Relaxed structures: CdZn3O4

One point defect at a time was put into CdZn3O4: Zn vacancy (site 2 of 2); O interstitial. The perfect cell has 32 atoms. Its lattice was held, and the atoms relaxed.

A neutral Zn vacancy (site 2 of 2) in CdZn3O4 (Amm2), 32-atom cell, spin-polarized, relaxed in PBEsol (VASP):
31
Lattice="0 7.8631 0 0 0 -8.285 -6.6102 3.9315 -4.1425" pbc="T T T"
Cd -4.975 4.021 -10.812
Zn -4.968 7.904 -9.898
O -3.206 3.931 -9.613
O -4.778 6.478 -8.579
O -4.982 9.372 -8.475
O -1.653 1.474 -8.412
Zn -3.319 2.5 -8.262
Zn 0 2.526 -8.265
Zn -3.295 5.347 -8.252
O -1.67 6.411 -8.279
Cd -5.012 7.759 -6.886
O -3.343 3.941 -6.792
O 0 3.97 -6.831
Cd -1.636 7.952 -6.669
Zn -1.643 3.972 -5.755
Zn -4.928 3.874 -5.62
O -3.405 7.862 -5.471
O 0 0.022 -5.359
O -1.832 2.547 -4.436
O -4.957 5.406 -4.27
O -1.628 5.44 -4.332
Zn -3.291 6.432 -4.12
Zn -3.315 9.279 -4.11
O -4.94 10.343 -4.136
Zn 0 6.548 -4.016
Cd -1.598 3.827 -2.744
O -3.267 7.872 -2.649
O 0 7.376 -2.288
Zn -1.682 7.806 -1.477
O 0 3.955 -1.342
Zn 0 5.417 -0.025

A neutral O interstitial in CdZn3O4 (Amm2), 32-atom cell, relaxed in PBEsol (VASP):
33
Lattice="0 7.8631 0 0 0 -8.285 -6.6102 3.9315 -4.1425" pbc="T T T"
Zn -6.607 9.361 -12.342
Cd -4.902 3.899 -10.936
O -6.59 7.967 -10.844
Zn -4.902 7.808 -9.834
O -6.601 11.643 -9.654
O -3.319 4.046 -9.556
O -4.894 9.278 -8.464
O -5.018 6.354 -8.43
O -1.651 6.444 -8.447
Zn -6.593 5.2 -8.284
Zn -3.486 2.675 -8.178
Zn -3.31 5.435 -8.196
O -1.645 1.856 -8.069
O -6.55 11.578 -6.881
Cd -5.012 7.839 -6.792
Cd -1.651 7.887 -6.812
O -3.321 4.036 -6.705
Zn -1.652 3.836 -5.662
Zn -5.007 3.871 -5.694
O -3.311 7.707 -5.515
O -6.597 7.963 -5.41
O -1.654 2.28 -4.377
O -5.018 5.341 -4.324
O -4.897 10.279 -4.291
O -1.65 5.203 -4.192
Zn -3.282 6.243 -4.201
Zn -0.021 6.249 -4.198
Zn -3.321 9.126 -4.144
Zn -6.42 6.603 -4.024
O -3.366 7.64 -2.744
Cd -1.653 3.586 -2.559
Zn -1.653 7.559 -1.785
O -1.693 1.579 -1.257
